Relaxed structures: Sc2Hf3N4

Films of Sc2Hf3N4 with (10-11) faces were cut to different thicknesses. Each has the bulk's composition, and bare surfaces. Indices refer to the conventional cell of the ordered crystal (P-3m1). The in-plane lattice was held at the bulk's, and all atoms relaxed.

The (10-11) surface of Sc2Hf3N4 (P-3m1), 5.4 Å film, relaxed in r2SCAN:
18
Lattice="3.2002 0 0 -1.6001 13.2509 0 0 0 18.1924" pbc="T T F"
N 1.6 4.706 6.863
Sc 0 10.762 6.891
Hf 0 5.846 7.254
N 1.6 12.263 7.303
Hf 1.6 0.363 7.853
Hf 1.6 8.608 8.247
N 0 1.875 8.349
Sc 1.6 3.52 8.572
N 0 10.017 8.902
N 0 4.979 9.29
Sc 1.6 11.475 9.621
N 0 13.121 9.844
Hf 1.6 6.388 9.945
Hf 0 1.381 10.34
N 1.6 2.732 10.889
Hf 0 9.15 10.939
Sc 0 4.234 11.301
N 1.6 10.29 11.329

The (10-11) surface of Sc2Hf3N4 (P-3m1), 5.4 Å film, relaxed in PBEsol:
18
Lattice="3.1814 0 0 -1.5907 13.1512 0 0 0 18.1924" pbc="T T F"
N 1.591 4.663 6.861
Sc 0 10.685 6.916
Hf 0 5.801 7.265
N 1.591 12.146 7.311
Hf 1.591 0.362 7.86
N 0 1.86 8.341
Hf 1.591 8.545 8.261
Sc 1.591 3.487 8.582
N 0 9.936 8.912
N 0 4.946 9.28
Sc 1.591 11.396 9.61
Hf 1.591 6.338 9.932
N 0 13.023 9.851
Hf 0 1.369 10.332
N 1.591 2.737 10.881
Hf 0 9.082 10.928
Sc 0 4.198 11.276
N 1.591 10.22 11.332

The (10-11) surface of Sc2Hf3N4 (P-3m1), 8.1 Å film, relaxed in r2SCAN:
27
Lattice="3.2002 0 0 -1.6001 13.2509 0 0 0 20.8864" pbc="T T F"
Sc 0 10.886 6.719
N 1.6 4.613 7.001
N 1.6 12.332 7.194
Hf 0 5.745 7.381
Hf 1.6 0.439 7.855
Hf 1.6 8.64 8.078
N 0 1.873 8.382
Sc 1.6 3.475 8.733
N 0 9.999 8.714
Sc 1.6 11.408 9.346
N 0 4.971 9.436
N 0 12.99 9.844
Hf 1.6 6.452 10.106
Hf 0 1.163 10.443
Hf 0 9.125 10.78
N 1.6 2.587 11.042
Sc 0 4.169 11.54
N 1.6 10.606 11.45
N 1.6 5.579 12.172
Sc 0 12.102 12.153
N 0 0.453 12.505
Hf 0 6.937 12.808
Hf 1.6 1.887 13.032
Hf 1.6 9.833 13.506
N 0 3.245 13.692
N 0 10.964 13.885
Sc 1.6 4.691 14.168

The (10-11) surface of Sc2Hf3N4 (P-3m1), 8.1 Å film, relaxed in PBEsol:
27
Lattice="3.1814 0 0 -1.5907 13.1512 0 0 0 20.8864" pbc="T T F"
Sc 0 10.804 6.754
N 1.591 4.566 7.013
N 1.591 12.213 7.204
Hf 0 5.695 7.403
Hf 1.591 0.432 7.879
Hf 1.591 8.566 8.092
N 0 1.862 8.378
N 0 9.912 8.72
Sc 1.591 3.434 8.766
N 0 4.946 9.441
Sc 1.591 11.324 9.355
N 0 12.878 9.864
Hf 1.591 6.385 10.114
Hf 0 1.154 10.443
Hf 0 9.075 10.773
N 1.591 2.582 11.023
N 1.591 10.514 11.446
Sc 0 4.136 11.531
Sc 0 12.026 12.12
N 1.591 5.548 12.166
N 0 0.447 12.508
Hf 0 6.894 12.794
Hf 1.591 1.877 13.007
Hf 1.591 9.765 13.483
N 0 3.247 13.682
N 0 10.894 13.873
Sc 1.591 4.656 14.132

The (10-11) surface of Sc2Hf3N4 (P-3m1), 10.8 Å film, relaxed in r2SCAN:
36
Lattice="3.2002 0 0 -1.6001 13.2509 0 0 0 23.5805" pbc="T T F"
Sc 0 10.909 6.651
N 1.6 4.596 7.046
N 1.6 12.357 7.162
Hf 0 5.723 7.423
Hf 1.6 0.445 7.853
Hf 1.6 8.63 8.017
N 0 1.877 8.408
N 0 9.996 8.628
Sc 1.6 3.457 8.782
Sc 1.6 11.412 9.28
N 0 4.966 9.495
N 0 12.976 9.829
Hf 1.6 6.462 10.151
Hf 0 1.167 10.455
Hf 0 9.15 10.708
N 1.6 2.571 11.039
N 1.6 10.604 11.369
Sc 0 4.148 11.585
Sc 0 12.011 11.995
N 1.6 5.555 12.211
N 0 0.337 12.542
Hf 0 7.009 12.873
Hf 1.6 1.741 13.126
Hf 1.6 9.697 13.43
N 0 3.183 13.751
N 0 11.193 14.086
Sc 1.6 4.747 14.3
Sc 1.6 12.702 14.799
N 0 6.163 14.952
N 1.6 1.031 15.173
Hf 1.6 7.529 15.564
Hf 0 2.463 15.727
Hf 0 10.435 16.157
N 1.6 3.801 16.419
N 1.6 11.563 16.535
Sc 0 5.25 16.929

The (10-11) surface of Sc2Hf3N4 (P-3m1), 10.8 Å film, relaxed in PBEsol:
36
Lattice="3.1814 0 0 -1.5907 13.1512 0 0 0 23.5805" pbc="T T F"
Sc 0 10.826 6.695
N 1.591 4.543 7.063
N 1.591 12.234 7.18
Hf 0 5.668 7.451
Hf 1.591 0.438 7.888
Hf 1.591 8.553 8.038
N 0 1.863 8.413
N 0 9.904 8.646
Sc 1.591 3.409 8.82
Sc 1.591 11.324 9.304
N 0 4.938 9.506
N 0 12.86 9.85
Hf 1.591 6.384 10.159
Hf 0 1.148 10.473
Hf 0 9.089 10.708
N 1.591 2.565 11.03
N 1.591 10.503 11.379
Sc 0 4.1 11.597
Sc 0 11.937 11.984
N 1.591 5.535 12.202
N 0 0.321 12.551
Hf 0 6.948 12.873
Hf 1.591 1.738 13.108
Hf 1.591 9.653 13.422
N 0 3.177 13.73
N 0 11.099 14.075
Sc 1.591 4.713 14.277
Sc 1.591 12.628 14.761
N 0 6.133 14.935
N 1.591 1.023 15.168
Hf 1.591 7.484 15.542
Hf 0 2.448 15.692
Hf 0 10.37 16.129
N 1.591 3.803 16.401
N 1.591 11.494 16.518
Sc 0 5.211 16.886
